Orthorhombic Sr2CuPdAl6 from first principles

Sr2CuPdAl6 was modelled from SrPdAl3 (I4mm) by replacing 50% of the Pd by Cu in an ordered pattern.

Structure relaxed by r2SCAN in our DFT code. Relaxed separately: the hybrid HSE06 (our DFT code) and PBEsol (our DFT code).

Computing times, on virtual CPUs of a shared AMD EPYC server
Method | k-points | One run
r2SCAN (our DFT code) | 6×6×6 | 84 s on 1 CPU
PBEsol (our DFT code) | 6×6×6 | 53 s on 1 CPU
r2SCAN+SOC (our DFT code) | 6×6×6 | 1.9 min on 2 CPUs
SCAN+rVV10 (VASP) | 6×6×6 | not given
HSE06 (our DFT code) | 6×6×6 | 57 s on 6 CPUs
HSE03 (our DFT code) | 6×6×6 | 52 s on 6 CPUs
One run is the wall time to compute the 10-atom cell from scratch, at fixed geometry with those k-points, plus any analysis of its bands, orbitals and charges, which differs between methods.

HSE06 tends to make a metal's bands too wide and its moments too large, so a GGA is often nearer to measurement. The density of states is a broadened average over interpolated bands, and can be 20% or more from the value at the Fermi level itself.

The crystal is orthorhombic (Amm2). Its primitive cell in JSON:
{"lattice_angstrom": [[0.0, -6.0969, 0.0], [0.0, 0.0, -6.1036], [5.5242, 3.0484, 0.0]], "species": ["Al", "Al", "Al", "Al", "Al", "Al", "Sr", "Sr", "Cu", "Pd"], "fractional": [[0.897, 0.5, 0.7941], [0.3958, 0.0, 0.7916], [0.5013, 0.2445, 0.4921], [0.9908, 0.7555, 0.4921], [0.9908, 0.2445, 0.4921], [0.5013, 0.7555, 0.4921], [0.0037, 0.0, 0.0073], [0.5003, 0.5, 0.0006], [0.6226, 0.0, 0.2453], [0.1295, 0.5, 0.2591]]}

At 0 K, r2SCAN finds no imaginary vibration at the zone centre.

Formation energy (eV/atom): r2SCAN gives −0.438, HSE06 gives −0.443, PBEsol gives −0.408
Volume per atom (Å³): r2SCAN gives 20.56, HSE06 gives 20.68, PBEsol gives 20.16
Bulk modulus (GPa): HSE06 gives 68, PBEsol gives 72
Density of states within 0.4 eV of E_F (states/eV per atom): r2SCAN gives 0.38, HSE06 gives 0.34, PBEsol gives 0.42

It has no band gap in r2SCAN. It has none in HSE06 or HSE03 either.